Relaxed structures: Pb2Sn2MgCdSe6

In Pb2Sn2MgCdSe6, every Se atom was replaced by S or Te. Each began in the structure of Pb2Sn2MgCdSe6, and the atoms and the lattice relaxed within its symmetry.

Pb2Sn2MgCdSe6 (C2), relaxed in r2SCAN (VASP):
{"group": "C2", "cell": {"a": 7.322, "b": 12.643, "c": 7.32, "beta": 110.79}, "sites": [["Cd", "2b", 0, 0.1714, 0.5], ["Mg", "2a", 0, 0.6675, 0], ["Pb", "2a", 0, 0.3361, 0], ["Pb", "2b", 0, 0.8361, 0.5], ["Se", "4c", 0.2388, 0.6601, 0.7609], ["Se", "4c", 0.2454, 0.8142, 0.2453], ["Se", "4c", 0.2491, 0.5167, 0.2489], ["Sn", "2a", 0, 0.0027, 0], ["Sn", "2b", 0, 0.5042, 0.5]]}

Pb2Sn2MgCdS6 (C2), unstable to distortion according to a learned potential, relaxed in PBEsol (GPAW):
{"group": "C2", "cell": {"a": 6.971, "b": 12.029, "c": 6.97, "beta": 110.87}, "sites": [["Cd", "2b", 0, 0.1702, 0.5], ["Mg", "2a", 0, 0.6672, 0], ["Pb", "2a", 0, 0.3352, 0], ["Pb", "2b", 0, 0.8353, 0.5], ["S", "4c", 0.2389, 0.6605, 0.7614], ["S", "4c", 0.2464, 0.8141, 0.2463], ["S", "4c", 0.2493, 0.5191, 0.249], ["Sn", "2a", 0, 0.0017, 0], ["Sn", "2b", 0, 0.5031, 0.5]]}

Pb2Sn2MgCdTe6 (C2), relaxed in PBEsol (GPAW):
{"group": "C2", "cell": {"a": 7.675, "b": 13.099, "c": 7.671, "beta": 109.94}, "sites": [["Cd", "2b", 0, 0.1696, 0.5], ["Mg", "2a", 0, 0.6672, 0], ["Pb", "2a", 0, 0.3357, 0], ["Pb", "2b", 0, 0.8345, 0.5], ["Sn", "2a", 0, 0.9985, 0], ["Sn", "2b", 0, 0.4996, 0.5], ["Te", "4c", 0.2439, 0.6615, 0.7566], ["Te", "4c", 0.249, 0.8219, 0.2489], ["Te", "4c", 0.2494, 0.014, 0.7496]]}

Pb2Sn2MgCdS6 (C2), held on the lattice of Pb2Sn2MgCdSe6, relaxed in r2SCAN (VASP):
{"group": "C2", "cell": {"a": 7.321, "b": 12.643, "c": 7.32, "beta": 110.78}, "sites": [["Cd", "2b", 0, 0.1768, 0.5], ["Mg", "2a", 0, 0.6754, 0], ["Pb", "2a", 0, 0.3415, 0], ["Pb", "2b", 0, 0.8445, 0.5], ["S", "4c", 0.2328, 0.6549, 0.7725], ["S", "4c", 0.2441, 0.0104, 0.7431], ["S", "4c", 0.2482, 0.8005, 0.247], ["Sn", "2a", 0, 0.0147, 0], ["Sn", "2b", 0, 0.5157, 0.5]]}

Pb2Sn2MgCdS6 (C2), held on the lattice of Pb2Sn2MgCdSe6, relaxed in PBEsol (GPAW):
{"group": "C2", "cell": {"a": 7.243, "b": 12.424, "c": 7.247, "beta": 110.52}, "sites": [["Cd", "2b", 0, 0.1721, 0.5], ["Mg", "2a", 0, 0.6731, 0], ["Pb", "2a", 0, 0.3348, 0], ["Pb", "2b", 0, 0.8406, 0.5], ["S", "4c", 0.2332, 0.6581, 0.7757], ["S", "4c", 0.2418, 0.0143, 0.7405], ["S", "4c", 0.2462, 0.3078, 0.7468], ["Sn", "2a", 0, 0.0109, 0], ["Sn", "2b", 0, 0.5082, 0.5]]}
